Relaxed structures: PtSeTe

Films of PtSeTe with (010) faces were cut to different thicknesses. Each has the bulk's composition, and bare surfaces. Indices refer to the conventional cell of the ordered crystal (P21/m). On the hexagonal axes of the simpler crystal in which Se and Te aren't told apart, (010) is of the type {11-20}. The in-plane lattice was held at the bulk's, and all atoms relaxed.

PtSeTe (P21/m), relaxed in PBEsol (VASP):
{"group": "P2_1/m", "cell": {"a": 5.013, "b": 3.915, "c": 6.755, "beta": 90.69}, "sites": [["Pt", "2e", 0.0062, 0.75, 0.2413], ["Se", "2e", 0.2557, 0.25, 0.0832], ["Te", "2e", 0.2651, 0.75, 0.5898]]}

The (010) surface of PtSeTe (P21/m), 3.9 Å film, relaxed in PBEsol (VASP):
6
Lattice="6.756 -0.0023 0 -0.0599 5.0121 0 0 0 14.9567" pbc="T T F"
Te 3.446 1.406 6.582
Se 6.481 3.291 6.599
Pt 1.366 4.966 7.225
Pt 5.33 0.044 7.732
Se 0.215 1.719 8.358
Te 3.25 3.603 8.374

The (010) surface of PtSeTe (P21/m), 5.9 Å film, relaxed in PBEsol (VASP):
9
Lattice="6.756 -0.0023 0 -0.0599 5.0121 0 0 0 16.9134" pbc="T T F"
Te 3.825 1.298 6.516
Se 6.297 3.674 6.724
Pt 1.593 0.034 6.763
Pt 5.135 0.007 8.457
Se 0.441 1.552 8.457
Te 2.891 3.525 8.457
Pt 1.593 0.034 10.151
Se 6.297 3.674 10.19
Te 3.825 1.298 10.398

The (010) surface of PtSeTe (P21/m), 7.8 Å film, relaxed in PBEsol (VASP):
12
Lattice="6.756 -0.0023 0 -0.0599 5.0121 0 0 0 18.8702" pbc="T T F"
Se 6.146 4.101 6.41
Te 3.895 1.247 6.517
Pt 1.594 0.074 6.746
Te 2.851 3.638 8.406
Pt 5.136 0.024 8.514
Se 0.463 1.42 8.629
Se 6.233 3.59 10.242
Pt 1.56 4.986 10.357
Te 3.845 1.372 10.464
Pt 5.102 4.936 12.124
Te 2.801 3.763 12.353
Se 0.551 0.909 12.461

The (010) surface of PtSeTe (P21/m), 9.8 Å film, relaxed in PBEsol (VASP):
15
Lattice="6.756 -0.0023 0 -0.0599 5.0121 0 0 0 20.8269" pbc="T T F"
Te 3.92 1.153 6.451
Se 6.193 3.93 6.521
Pt 1.611 0.054 6.775
Se 0.479 1.34 8.534
Te 2.827 3.598 8.459
Pt 5.071 4.987 8.497
Pt 1.627 0 10.413
Te 3.899 1.312 10.413
Se 6.196 3.702 10.413
Se 0.479 1.34 12.293
Pt 5.071 4.987 12.33
Te 2.827 3.598 12.368
Pt 1.611 0.054 14.052
Se 6.193 3.93 14.306
Te 3.92 1.153 14.376
